Relaxed structures: Ge5Si

A uniaxial stress strained Ge5Si along [100]. Positive strain is tensile. Indices refer to the conventional cell of the ordered crystal (Imm2). On the cubic axes of the simpler crystal in which Si and Ge aren't told apart, [100] is of the type <110>. The atoms and the rest of the lattice relaxed, so that the only stress is the imposed one.

Ge5Si (Imm2), -1% uniaxial strain along [100], relaxed in PBEsol (GPAW):
{"group": "Imm2", "cell": {"a": 3.953, "b": 11.971, "c": 5.658}, "sites": [["Ge", "2a", 0, 0, 0.0067], ["Ge", "4d", 0, 0.1662, 0.7507], ["Ge", "4d", 0, 0.3359, 0.9958], ["Si", "2b", 0, 0.5, 0.7503]]}

Ge5Si (Imm2), -2% uniaxial strain along [100], relaxed in PBEsol (GPAW):
{"group": "Imm2", "cell": {"a": 3.913, "b": 11.976, "c": 5.678}, "sites": [["Ge", "2a", 0, 0, 0.9941], ["Ge", "4d", 0, 0.1663, 0.2486], ["Ge", "4d", 0, 0.3359, 0.0048], ["Si", "2b", 0, 0.5, 0.249]]}

Ge5Si (Imm2), -3% uniaxial strain along [100], relaxed in PBEsol (GPAW):
{"group": "Imm2", "cell": {"a": 3.873, "b": 11.984, "c": 5.699}, "sites": [["Ge", "2a", 0, 0, 0.005], ["Ge", "4d", 0, 0.1663, 0.7522], ["Ge", "4d", 0, 0.3359, 0.9944], ["Si", "2b", 0, 0.5, 0.7517]]}

Ge5Si (Imm2), -3% uniaxial strain along [100], other dimensions held, relaxed in PBEsol (GPAW):
{"group": "Imm2", "cell": {"a": 3.873, "b": 11.967, "c": 5.636}, "sites": [["Ge", "2a", 0, 0, 0.0051], ["Ge", "4d", 0, 0.1663, 0.7522], ["Ge", "4d", 0, 0.3359, 0.9945], ["Si", "2b", 0, 0.5, 0.7516]]}
